Computed properties of AgInI4 (R-3m)

This crystal was built from CuInI4 (R-3m; itself made from PbI2 by substitution) by replacing Cu by Ag.

How was it computed?
PBE+D3(BJ): plane-wave DFT (our DFT code), gave the structure

Computing times, on virtual CPUs of a shared Intel Xeon (Granite Rapids) server
Method | k-points | One run
PBE+D3(BJ) (our DFT code) | 8×8×8 | 4.4 min on 2 CPUs
One run is the wall time to compute the 12-atom cell from scratch, at fixed geometry with those k-points, plus any analysis of its bands, orbitals and charges, which differs between methods.

The density of states is a broadened average over interpolated bands, and can be 20% or more from the value at the Fermi level itself. The formation energy's elemental references include the I2 molecule.

Where are the atoms?
Trigonal, R-3m (No. 166, hexagonal axes), with a = 4.218 Å, c = 78.138 Å
Ag 6c (0, 0, 0.0831)
In 3a (0, 0, 0), 3b (0, 0, 1/2)
I 6c (0, 0, 0.3574), 6c (0, 0, 0.1907), 6c (0, 0, 0.2716), 6c (0, 0, 0.4377)

What does the calculation predict?
Method | Formation energy (eV/atom) | Volume per atom (Å³) | Density of states within 0.4 eV of E_F (states/eV per atom)
PBE+D3(BJ) | −0.550 | 33.44 | 0.76

It has no band gap in PBE+D3(BJ), and the states at the Fermi level are mainly I p. Local-orbital optB88-vdW in the program SIESTA disagrees on the volume per atom, giving 35.85 Å³.